LaGaAl (P63/mmc)

The starting structure is a calculated one from the Alexandria database (agm001040411).

How was it computed?
The DFT code relaxed the cell in PBEsol, with the DFT code's soft PAW datasets, plane waves to 420 eV, Gaussian smearing of 0.1 eV. A copy was also relaxed with the hybrid HSE06.

Computing times, on virtual CPUs of a shared AMD EPYC server
Method | k-points | One run
PBEsol | 10×10×4 | 22 s on 1 CPU
r2SCAN | 10×10×4 | 26 s on 1 CPU
HSE06 | 8×8×3 | 63 s on 2 CPUs
One run is the wall time to compute the 6-atom cell from scratch, at fixed geometry with those k-points, plus any analysis of its bands, orbitals and charges, which differs between methods.

The plasma energy is the unscreened one, from the bands' slopes on the Fermi surface, which was sampled on a fine grid of its own, and not on the k-mesh. It is not the plasmon's energy, which is shifted by transitions between bands. Among metals that have been measured, Drude fits to optical data mostly come within 10% of such values for simple and noble metals. They are up to about 40% lower for transition metals and their compounds, and lower still for strongly correlated ones. The mean over directions is a root mean square. The resistivity is only the part that phonons cause in a perfect, ordered crystal, by the Boltzmann equation with harmonic phonons and no thermal expansion. In tests, half of 74 compounds measured 1.1 to 2 times r2SCAN's value, or 1.2 to 2.1 times PBEsol's, in part from their defects. A quarter measured more, carbides often several times as much, and a few about a third less than was computed. The mean over directions is the inverse of the mean conductivity, and is near a polycrystal's value. HSE06 tends to make a metal's bands too wide and its moments too large, so a GGA is often nearer to measurement.

Where are the atoms?
data_LaGaAl
_symmetry_space_group_name_H-M 'P63/mmc'
_symmetry_Int_Tables_number 194
_cell_length_a 4.338
_cell_length_b 4.338
_cell_length_c 8.758
_cell_angle_alpha 90
_cell_angle_beta 90
_cell_angle_gamma 120
loop_
_atom_site_label
_atom_site_fract_x
_atom_site_fract_y
_atom_site_fract_z
Al1 0.6667 0.3333 0.25
Ga1 0.3333 0.6667 0.25
La1 0 0 0

What does the calculation predict?
Formation energy (eV/atom): PBEsol gives −0.594, HSE06 gives −0.713
Volume per atom (Å³): PBEsol gives 23.79, HSE06 gives 24.65
Resistivity from phonons at 300 K (mean over directions), in μΩ cm: PBEsol gives 41.5
Drude plasma energy (mean over directions), in eV: PBEsol gives 3.77

It has no band gap in PBEsol. It has none in HSE06 either.

What is known of its stability?
At 0 K, PBEsol finds no imaginary vibration in a supercell of 192 atoms.